Fe2InSi (P4/mmm)

This crystal was modelled from Fe2GaSi (P4/mmm) by replacing Ga by In.

Method
VASP relaxed the cell in PBEsol, with PBE PAW potentials (Si, Fe, In_d), a 450 eV cutoff, Gaussian smearing of 0.1 eV. A copy was also relaxed with the machine-learned potential MACE-MPA-0 and MS-B86bl (VASP).

Computing times, on virtual CPUs of a shared Intel Xeon server
Method | k-points | One run
PBEsol (VASP) | 13×13×7 | not given
MS-B86bl (VASP) | 13×13×7 | not given
RPA@PBEsol (VASP) | n/a | not given
MACE-MPA-0 | n/a | under 1 s on 1 CPU
PBEsol+DMFT (w2dynamics) | 22×22×10 | 5.1 min on 8 CPUs
One run is the wall time to compute the 4-atom cell from scratch, at fixed geometry with those k-points, plus any analysis of its bands, orbitals and charges, which differs between methods. The RPA's time for a cell covers about twenty starts of its program, on the primitive cell and several k-meshes, which count as one run. DMFT's k-points and times are for primitive cells, which can have fewer atoms, and one run covers its bands and all the iterations of its loop.

A machine-learned potential finds that this structure, once disturbed, distorts and gains at least 9 meV per atom. MS-B86bl is a meta-GGA “made simple”, meant for molecules on metals. The density of states is a broadened average over interpolated bands, and can be 20% or more from the value at the Fermi level itself. Bulk Fe2InSi was computed with parallel spins. At its relaxed geometry under PBEsol, the lower of two antiparallel starts ends within 15 meV per magnetic atom, so the true order is left open.

Properties
Formation energy (eV/atom): PBEsol gives −0.148, MACE-MPA-0 gives −0.046, MS-B86bl gives 0.020
Spin moment per atom (μB): PBEsol gives 0.35, MS-B86bl gives 0.20
Volume per atom (Å³): PBEsol gives 12.64, MACE-MPA-0 gives 13.57, MS-B86bl gives 12.69
Bulk modulus (GPa): PBEsol gives 152, MACE-MPA-0 gives 98
Density of states at E_F (states/eV per atom): PBEsol gives 1.00, MS-B86bl gives 0.86
Shear modulus (GPa): PBEsol gives 81, MACE-MPA-0 gives 51

It has no band gap in PBEsol, and the states at the Fermi level are mainly Fe d. Dynamical mean-field theory (PBEsol+DMFT in w2dynamics; U = 6.6 eV and J = 0.82 eV on Fe d) describes the paramagnet at 600 K. Such results depend on U and J. The paramagnet is a Fermi liquid. It has a mass enhancement of 1.7 and no large unscreened d moment.

Stability
At 0 K, PBEsol finds no imaginary vibration at the zone centre, though MACE-MPA-0 finds it unstable, with imaginary vibration in a supercell of 16 atoms (down to 88i cm⁻¹). The RPA's numerical error is about 5 meV per atom in a crystal with a clear gap and 15 in one without (40 in a magnetic metal), or at times three times that, so it doesn't resolve smaller differences. Its formation energies count from magnetic elements whose own energies can be 0.1 to 0.2 eV per atom off. In RPA@PBEsol (VASP), at the PBEsol geometry and so with some strain energy, this crystal's formation energy from the elements is 0.012 eV/atom.

Structure
The crystal is tetragonal (P4/mmm). Its primitive cell in POSCAR format:
Fe2InSi
1.0
2.8159 0 0
0 2.8159 0
0 0 6.3788
Si Fe In
1 2 1
Direct
0.5 0.5 0.5
0 0 0.2999
0 0 0.7001
0.5 0.5 0